Relaxed structures: Ta2B

In Ta2B, a fraction x of the B atoms was replaced by C. Every composition used one cell of 12 atoms with 4 of these sites, and the atoms and the lattice relaxed.

Ta8B3C (P422), relaxed in PBEsol:
{"group": "P422", "cell": {"a": 5.694, "c": 4.884}, "sites": [["B", "1b", 0, 0, 0.5], ["B", "1c", 0.5, 0.5, 0], ["B", "1d", 0.5, 0.5, 0.5], ["C", "1a", 0, 0, 0], ["Ta", "8p", 0.1661, 0.3291, 0.7505]]}

Ta4BC (I422), relaxed in PBEsol:
{"group": "I422", "cell": {"a": 5.64, "c": 4.911}, "sites": [["B", "2a", 0, 0, 0], ["C", "2b", 0, 0, 0.5], ["Ta", "8j", 0.1701, 0.3299, 0.75]]}

Ta8BC3 (P422), relaxed in PBEsol:
{"group": "P422", "cell": {"a": 5.57, "c": 4.972}, "sites": [["B", "1b", 0, 0, 0.5], ["C", "1a", 0, 0, 0], ["C", "1c", 0.5, 0.5, 0], ["C", "1d", 0.5, 0.5, 0.5], ["Ta", "8p", 0.1748, 0.3305, 0.7508]]}
